Crystal record: Co2Cu2AlIn (P3m1)

This crystal was built from CoCuAl (P3m1; itself made from Al by substitution) by making a 1 + 1 superlattice of Al and In (0001) planes.

PBE: plane-wave DFT (VASP), gave the structure
SevenNet-0: machine-learned potential, relaxed for itself
SCAN: meta-GGA DFT (GPAW), at the PBE geometry

Computing times, on virtual CPUs of a shared server
Method | k-points | One run
PBE (VASP) | 16×16×3 | not given
SCAN (GPAW) | 16×16×3 | 26 min on 8 CPUs
SevenNet-0 | n/a | under 1 s on 1 CPU
One run is the wall time to compute the 6-atom cell from scratch, at fixed geometry with those k-points, plus any analysis of its bands, orbitals and charges, which differs between methods.

The density of states is a broadened average over interpolated bands, and can be 20% or more from the value at the Fermi level itself. Bulk Co2Cu2AlIn (1 + 1 superlattice) was computed with parallel spins. At its relaxed geometry under PBE, one antiparallel start ends about 75 meV per magnetic atom higher, and no other order was tried.

Property | PBE | SevenNet-0 | SCAN
Formation energy (eV/atom) | 0.232 | 0.153 | n/a
Spin moment per atom (μB) | 0.44 | n/a | 0.58
Volume per atom (Å³) | 14.03 | 13.88 | n/a
Bulk modulus (GPa) | n/a | 132 | n/a
Density of states within 0.4 eV of E_F (states/eV per atom) | 0.90 | n/a | 0.47

It has no band gap in PBE, and the states at the Fermi level are mainly Co d.

At 0 K, SevenNet-0 finds it unstable, with imaginary vibration in a supercell of 24 atoms (down to 58i cm⁻¹). In PBE it is unstable against its elements.

The crystal is trigonal (P3m1). Its primitive cell in fractional coordinates:
a, b, c = 2.793, 2.793, 12.459 Å; α, β, γ = 90°, 90°, 120°
In 0.6667 0.3333 0.3301
Al 0.6667 0.3333 0.8276
Co 0.3333 0.6667 0.1521
Co 0.3333 0.6667 0.6769
Cu 0 0 0.9939
Cu 0 0 0.5194